Relaxed structures: SiGe

In SiGe, a fraction x of the Ge atoms was replaced by C. Every composition used one cell of 12 atoms with 6 of these sites, and the atoms and the lattice relaxed.

Si6Ge5C (P1), relaxed in PBEsol (GPAW):
12
Lattice="2.6518 5.6835 1.8934 2.6732 -5.6945 1.8963 5.326 -0.0091 -3.7911" pbc="T T T"
Si 5.173 -1.881 -2.171
Ge 6.677 -3.8 -1.901
Si 6.598 0.026 -1.921
Si 5.496 2.169 -1.883
C 6.661 3.736 -1.886
Ge 4.066 -1.931 0.014
Ge 8.066 -0.3 0.008
Ge 2.682 0.026 -0.022
Ge 4.015 2.027 -0.007
Si 6.607 -0.126 1.909
Si 5.385 1.824 1.868
Si 5.142 -1.896 2.193

Si3GeC2 (Cm), relaxed in PBEsol (GPAW):
{"group": "Cm", "cell": {"a": 5.767, "b": 10.469, "c": 3.146, "beta": 122.92}, "sites": [["C", "4b", 0.25, 0.1819, 0.2493], ["Ge", "2a", 0.41, 0, 0.4108], ["Si", "2a", 0.283, 0.5, 0.2834], ["Si", "4b", 0.0285, 0.1908, 0.5286]]}

Si6GeC5 (Cm), relaxed in PBEsol (GPAW):
{"group": "Cm", "cell": {"a": 5.65, "b": 9.764, "c": 5.638, "beta": 110.27}, "sites": [["C", "2a", 0.2854, 0.5, 0.2137], ["C", "4b", 0.3638, 0.3528, 0.1325], ["C", "4b", 0.3747, 0.1815, 0.6303], ["Ge", "2a", 0.2726, 0, 0.7237], ["Si", "2a", 0.3468, 0.5, 0.5691], ["Si", "2a", 0.4286, 0, 0.1525], ["Si", "4b", 0.2306, 0.3206, 0.7638], ["Si", "4b", 0.2393, 0.1916, 0.269]]}
